Relaxed structures: MgCdZn2O4

In MgCdZn2O4, every O atom was replaced by S, Se or Te. Each began in the structure of MgCdZn2O4, and the atoms and the lattice relaxed within its symmetry.

MgCdZn2O4 (I-4m2), relaxed in PBEsol (ABINIT):
{"group": "I-4m2", "cell": {"a": 4.421, "c": 8.641}, "sites": [["Cd", "2c", 0, 0.5, 0.25], ["Mg", "2a", 0, 0, 0], ["O", "4e", 0, 0, 0.2497], ["O", "4f", 0, 0.5, 0.5167], ["Zn", "2b", 0, 0, 0.5], ["Zn", "2d", 0, 0.5, 0.75]]}

MgCdZn2S4 (I-4m2), unstable to distortion according to a learned potential, relaxed in PBEsol (ABINIT):
{"group": "I-4m2", "cell": {"a": 5.196, "c": 10.246}, "sites": [["Cd", "2c", 0, 0.5, 0.25], ["Mg", "2a", 0, 0, 0], ["S", "4e", 0, 0, 0.2583], ["S", "4f", 0, 0.5, 0.5136], ["Zn", "2b", 0, 0, 0.5], ["Zn", "2d", 0, 0.5, 0.75]]}

MgCdZn2Se4 (I-4m2), unstable to distortion according to a learned potential, relaxed in PBEsol (ABINIT):
{"group": "I-4m2", "cell": {"a": 5.437, "c": 10.777}, "sites": [["Cd", "2c", 0, 0.5, 0.25], ["Mg", "2a", 0, 0, 0], ["Se", "4e", 0, 0, 0.2587], ["Se", "4f", 0, 0.5, 0.5126], ["Zn", "2b", 0, 0, 0.5], ["Zn", "2d", 0, 0.5, 0.75]]}

MgCdZn2Te4 (I-4m2), unstable to distortion according to a learned potential, relaxed in PBEsol (ABINIT):
{"group": "I-4m2", "cell": {"a": 5.832, "c": 11.61}, "sites": [["Cd", "2c", 0, 0.5, 0.25], ["Mg", "2a", 0, 0, 0], ["Te", "4e", 0, 0, 0.2578], ["Te", "4f", 0, 0.5, 0.5113], ["Zn", "2b", 0, 0, 0.5], ["Zn", "2d", 0, 0.5, 0.75]]}
